Relaxed structures: NbMnAs

In NbMnAs, every Mn atom was replaced by Fe or Ni. Each began in the structure of NbMnAs, and the atoms and the lattice relaxed within its symmetry.

NbMnAs (P-62m), spin-polarized, not the ground state, relaxed in LDA (doubtful):
{"group": "P-62m", "cell": {"a": 6.195, "c": 3.68}, "sites": [["As", "1a", 0, 0, 0], ["As", "2d", "1/3", "2/3", 0.5], ["Mn", "3g", 0, 0.7604, 0.5], ["Nb", "3f", 0, 0.4166, 0]]}

NbFeAs (P-62m), spin-polarized, not the ground state, relaxed in LDA:
{"group": "P-62m", "cell": {"a": 6.138, "c": 3.695}, "sites": [["As", "1a", 0, 0, 0], ["As", "2d", "1/3", "2/3", 0.5], ["Fe", "3g", 0, 0.7545, 0.5], ["Nb", "3f", 0, 0.4156, 0]]}

NbFeAs (P-62m), spin-polarized, not the ground state, relaxed in r2SCAN (doubtful):
{"group": "P-62m", "cell": {"a": 6.571, "c": 3.5}, "sites": [["As", "1a", 0, 0, 0], ["As", "2d", "1/3", "2/3", 0.5], ["Fe", "3g", 0, 0.7471, 0.5], ["Nb", "3f", 0, 0.4038, 0]]}

NbNiAs (P-62m), relaxed in LDA:
{"group": "P-62m", "cell": {"a": 6.068, "c": 3.84}, "sites": [["As", "1a", 0, 0, 0], ["As", "2d", "1/3", "2/3", 0.5], ["Nb", "3f", 0, 0.4163, 0], ["Ni", "3g", 0, 0.7509, 0.5]]}
